Crystal record: Au3In4Sn (P4mm)

This crystal was modelled from Cu3In4Sn (Cmm2; itself made from In by substitution) by replacing Cu by Au.

The geometry is from PBE+D3(BJ) (VASP, 500 eV cutoff) under symmetry constraints.

Computing times, on virtual CPUs of a shared server
Method | k-points | One run
PBE+D3(BJ) (VASP) | 13×13×3 | 2.7 min on 4 CPUs
One run is the wall time to compute the 8-atom cell from scratch, at fixed geometry with those k-points, plus any analysis of its bands, orbitals and charges, which differs between methods.

The density of states is a broadened average over interpolated bands, and can be 20% or more from the value at the Fermi level itself.

The crystal is tetragonal (P4mm). Its primitive cell in fractional coordinates:
a, b, c = 3.27, 3.27, 16.414 Å; α, β, γ = 90°, 90°, 90°
Au 0 0 0.2593
Au 0 0 0.4902
Au 0.5 0.5 0.8747
In 0 0 0.9909
In 0.5 0.5 0.1434
In 0.5 0.5 0.3737
In 0 0 0.7608
Sn 0.5 0.5 0.6069

Formation energy (eV/atom): PBE+D3(BJ) gives −0.087
Volume per atom (Å³): PBE+D3(BJ) gives 21.94
Density of states at E_F (states/eV per atom): PBE+D3(BJ) gives 0.43

It has no band gap in PBE+D3(BJ).